Relaxed structures: Hf4NbC3N2

Films of Hf4NbC3N2 with (010) faces were cut to different thicknesses. Each has the bulk's composition, and bare surfaces. Indices refer to the conventional cell of the ordered crystal (Imm2). The in-plane lattice was held at the bulk's, and all atoms relaxed.

Hf4NbC3N2 (Imm2), relaxed in PBEsol (VASP):
{"group": "Imm2", "cell": {"a": 3.218, "b": 4.514, "c": 16.022}, "sites": [["C", "2b", 0, 0.5, 0.3993], ["C", "2b", 0, 0.5, 0.5998], ["C", "2b", 0, 0.5, 0.8018], ["Hf", "2a", 0, 0, 0.2014], ["Hf", "2a", 0, 0, 0.5985], ["Hf", "2a", 0, 0, 0.8018], ["Hf", "2a", 0, 0, 0.9992], ["N", "2b", 0, 0.5, 0.0019], ["N", "2b", 0, 0.5, 0.1985], ["Nb", "2a", 0, 0, 0.3977]]}

The (010) surface of Hf4NbC3N2 (Imm2), 4.5 Å film, relaxed in r2SCAN (VASP):
20
Lattice="16.1344 0 0 0 3.2393 0 0 0 15.2572" pbc="T T F"
C 9.734 0 6.335
C 6.445 0 6.442
C 3.148 0 6.466
Hf 4.754 1.62 6.509
Hf 8.082 1.62 6.456
Hf 11.282 1.62 6.543
N 12.993 0 6.565
N 16.07 0 6.649
Nb 1.672 1.62 6.725
Hf 14.56 1.62 6.688
Nb 9.739 0 8.533
Hf 6.493 0 8.57
N 8.003 1.62 8.608
Hf 3.214 0 8.714
Hf 12.821 0 8.748
N 4.925 1.62 8.693
Hf 0.015 0 8.801
C 11.215 1.62 8.792
C 14.512 1.62 8.815
C 1.666 1.62 8.922

The (010) surface of Hf4NbC3N2 (Imm2), 4.5 Å film, relaxed in PBEsol (VASP):
20
Lattice="16.0217 0 0 0 3.2176 0 0 0 15.2572" pbc="T T F"
C 9.666 0 6.338
C 6.392 0 6.428
C 3.114 0 6.485
Hf 4.722 1.609 6.517
Hf 8.02 1.609 6.45
Hf 11.219 1.609 6.539
N 12.901 0 6.558
N 15.981 0 6.649
Nb 1.639 1.609 6.744
Hf 14.467 1.609 6.693
Nb 9.649 0 8.513
Hf 6.456 0 8.564
N 7.97 1.609 8.608
Hf 3.208 0 8.718
Hf 12.733 0 8.74
N 4.89 1.609 8.699
Hf 0.009 0 8.807
C 11.125 1.609 8.773
C 14.403 1.609 8.829
C 1.655 1.609 8.919

The (010) surface of Hf4NbC3N2 (Imm2), 6.8 Å film, relaxed in r2SCAN (VASP):
30
Lattice="16.1344 0 0 0 3.2393 0 0 0 17.5145" pbc="T T F"
C 3.159 0 6.439
C 9.722 0 6.441
C 6.449 0 6.484
N 12.986 0 6.474
N 16.06 0 6.475
Hf 4.81 1.62 6.566
Hf 8.069 1.62 6.596
Hf 11.27 1.62 6.577
Hf 14.557 1.62 6.592
Nb 1.648 1.62 6.686
Hf 0.025 0 8.757
Hf 3.206 0 8.757
Hf 6.477 0 8.757
Nb 9.741 0 8.757
Hf 12.857 0 8.757
C 1.631 1.62 8.757
N 4.853 1.62 8.757
N 8.024 1.62 8.757
C 11.278 1.62 8.757
C 14.531 1.62 8.757
Nb 1.648 1.62 10.828
Hf 4.81 1.62 10.948
Hf 8.069 1.62 10.919
Hf 11.27 1.62 10.938
Hf 14.557 1.62 10.922
C 6.449 0 11.03
N 12.986 0 11.041
N 16.06 0 11.039
C 3.159 0 11.075
C 9.722 0 11.073

The (010) surface of Hf4NbC3N2 (Imm2), 6.8 Å film, relaxed in PBEsol (VASP):
30
Lattice="16.0217 0 0 0 3.2176 0 0 0 17.5145" pbc="T T F"
C 3.123 0 6.452
C 6.4 0 6.483
C 9.653 0 6.468
N 12.889 0 6.471
N 15.974 0 6.476
Hf 4.773 1.609 6.582
Hf 8.013 1.609 6.611
Hf 11.213 1.609 6.587
Hf 14.455 1.609 6.598
Nb 1.617 1.609 6.693
Hf 0.015 0 8.757
Hf 3.191 0 8.757
Hf 6.424 0 8.757
Nb 9.662 0 8.757
Hf 12.78 0 8.757
C 1.619 1.609 8.757
N 4.815 1.609 8.757
N 7.992 1.609 8.757
C 11.192 1.609 8.757
C 14.426 1.609 8.757
Nb 1.617 1.609 10.821
Hf 4.773 1.609 10.932
Hf 8.013 1.609 10.904
Hf 11.213 1.609 10.928
Hf 14.455 1.609 10.916
C 6.4 0 11.031
C 9.653 0 11.047
N 12.889 0 11.044
N 15.974 0 11.039
C 3.123 0 11.062

The (010) surface of Hf4NbC3N2 (Imm2), 9.0 Å film, relaxed in r2SCAN (VASP):
40
Lattice="16.1344 0 0 0 3.2393 0 0 0 19.7717" pbc="T T F"
C 3.138 0 6.449
C 6.445 0 6.444
C 9.731 0 6.445
N 12.982 0 6.507
N 16.081 0 6.535
Hf 4.8 1.62 6.529
Hf 8.067 1.62 6.538
Hf 11.283 1.62 6.564
Hf 14.562 1.62 6.625
Nb 1.644 1.62 6.703
N 8.022 1.62 8.646
Hf 6.473 0 8.724
C 1.628 1.62 8.742
N 4.854 1.62 8.668
C 11.283 1.62 8.709
Hf 3.208 0 8.791
Nb 9.726 0 8.801
Hf 12.884 0 8.814
C 14.529 1.62 8.753
Hf 0.006 0 8.852
Hf 8.073 1.62 10.92
C 6.462 0 11.019
C 9.695 0 11.029
Nb 1.659 1.62 10.971
Hf 4.817 1.62 10.957
Hf 11.275 1.62 10.981
Hf 14.54 1.62 11.048
C 3.215 0 11.063
N 12.921 0 11.104
N 16.089 0 11.126
Hf 6.495 0 13.147
Nb 9.711 0 13.069
Hf 0 0 13.234
Hf 3.216 0 13.208
Hf 12.868 0 13.242
N 8.014 1.62 13.237
C 1.664 1.62 13.327
N 4.915 1.62 13.265
C 11.206 1.62 13.323
C 14.512 1.62 13.328

The (010) surface of Hf4NbC3N2 (Imm2), 9.0 Å film, relaxed in PBEsol (VASP):
40
Lattice="16.0217 0 0 0 3.2176 0 0 0 19.7717" pbc="T T F"
C 6.395 0 6.445
C 3.105 0 6.469
C 9.659 0 6.466
N 12.887 0 6.513
Hf 4.76 1.609 6.545
Hf 8.012 1.609 6.549
N 15.991 0 6.551
Hf 11.223 1.609 6.578
Hf 14.46 1.609 6.642
Nb 1.614 1.609 6.724
N 7.987 1.609 8.648
Hf 6.423 0 8.725
N 4.817 1.609 8.672
C 11.195 1.609 8.714
Hf 3.193 0 8.797
Nb 9.649 0 8.784
Hf 12.798 0 8.823
C 1.616 1.609 8.763
C 14.426 1.609 8.763
Hf 0.006 0 8.866
Hf 4.788 1.609 10.949
Hf 8.017 1.609 10.906
C 6.415 0 11.009
C 9.626 0 11.008
Nb 1.638 1.609 10.988
Hf 11.204 1.609 10.974
Hf 14.434 1.609 11.046
C 3.184 0 11.057
N 12.828 0 11.1
N 15.998 0 11.124
Nb 9.625 0 13.048
Hf 6.449 0 13.13
Hf 0.002 0 13.223
Hf 3.212 0 13.193
Hf 12.771 0 13.227
N 7.981 1.609 13.221
C 1.649 1.609 13.305
N 4.876 1.609 13.258
C 11.116 1.609 13.303
C 14.405 1.609 13.327
